Computed properties of GaSc4N5 (I4/m)

GaSc4N5 was built from YSc4N5 (I4/m; itself made from ScN by substitution) by replacing Y by Ga.

We optimised the atoms and lattice with plane-wave PBEsol, keeping the symmetry. We then ran the hybrid HSE06 on the result. For comparison we relaxed it with the machine-learned potential PET-MAD-S 1.6.

The crystal is tetragonal (I4/m). Its primitive cell in extended XYZ format, in Å:
10
Lattice="-0.9098 2.0259 -4.9444 -0.9098 2.0259 4.9444 5.4202 -0.0003 0" pbc="T T T"
N -0.91 2.026 0
N 1.8 3.243 -0.979
N -0.017 2.427 2.971
N 3.618 1.625 -2.971
N 1.8 0.809 0.979
Sc 0.885 2.832 0.982
Sc 2.716 1.22 -0.982
Sc -0.014 2.428 -1.967
Sc 3.614 1.623 1.967
Ga 0 0 0

Sc has 6 N at 2.20 to 2.23 Å; Ga has 6 N at 2.20 to 2.22 Å.

Band gap (eV): PBEsol gives 0.51, HSE06 gives 1.61
Formation energy (eV/atom): PBEsol gives −1.643, PET-MAD-S 1.6 gives −1.789
Volume per atom (Å³): PBEsol gives 10.86, PET-MAD-S 1.6 gives 10.98
Mean static permittivity: PBEsol gives 64.7
Bulk modulus (GPa): PBEsol gives 212, PET-MAD-S 1.6 gives 198
Harmonic-mean hole mass (m_e): PBEsol gives 0.39
Mean electronic permittivity: PBEsol gives 10.68
Shear modulus (GPa): PBEsol gives 142, PET-MAD-S 1.6 gives 143
Highest TO phonon at Γ (cm⁻¹): PBEsol gives 570, PET-MAD-S 1.6 gives 576

In PBEsol the gap is indirect; the valence edge is mainly N p; the conduction edge is mainly Sc d.

At 0 K, PBEsol finds no imaginary vibration at the zone centre.

Computing times, on virtual CPUs of a shared Intel Xeon (Granite Rapids) server
Method | k-points | One run
PBEsol | 6×6×6 | 41 s on 1 CPU
HSE06 | 4×4×4 | 2.7 min on 1 CPU
PET-MAD-S 1.6 | n/a | under 1 s on 1 CPU
One run is the wall time to compute the 10-atom cell from scratch, at fixed geometry with those k-points, plus any analysis of its bands, orbitals and charges, which differs between methods.